Computed properties of Mg2AgAl (P63/mmc)

Mg2AgAl was built from Mg2PdAl (P63/mmc) by replacing Pd by Ag.

Structure relaxed by r2SCAN in our DFT code. Relaxed separately: PBEsol (our DFT code) and the machine-learned potential PET-OMat-S.

Computing times, on virtual CPUs of a shared Intel Xeon server
Method | k-points | One run
r2SCAN (our DFT code) | 10×10×5 | 72 s on 1 CPU
r2SCAN (VASP) | 10×10×5 | not given
PBEsol (our DFT code) | 10×10×5 | 55 s on 1 CPU
r2SCAN+SOC (our DFT code) | 10×10×5 | 2.2 min on 1 CPU
MS-PBEl (VASP) | 10×10×5 | not given
HSE06 (our DFT code) | 8×8×4 | 1.7 min on 6 CPUs
PET-OMat-S | n/a | under 1 s on 1 CPU
One run is the wall time to compute the 8-atom cell from scratch, at fixed geometry with those k-points, plus any analysis of its bands, orbitals and charges, which differs between methods.

The density of states is a broadened average over interpolated bands, and can be 20% or more from the value at the Fermi level itself.

Property | r2SCAN | PBEsol | PET-OMat-S
Formation energy (eV/atom) | −0.083 | −0.109 | −0.087
Volume per atom (Å³) | 19.25 | 19.03 | 19.52
Bulk modulus (GPa) | n/a | 65 | 58
Density of states at E_F (states/eV per atom) | 0.24 | 0.27 | n/a
Shear modulus (GPa) | n/a | 36 | 33
Debye temperature from elasticity (K) | n/a | 372 | 359
Highest phonon at Γ (cm⁻¹) | n/a | 291 | 281

It has no band gap in r2SCAN. It has none in HSE06 either. The force field EAM disagrees on the shear modulus, giving 15 GPa.

At 0 K, PBEsol finds an imaginary vibration in a supercell of 256 atoms, which may only come from too few k-points.

Hexagonal, P63/mmc (No. 194), with a = 4.534 Å, c = 8.649 Å
Mg 4f (2/3, 1/3, 0.082)
Al 2b (0, 0, 1/4)
Ag 2c (1/3, 2/3, 1/4)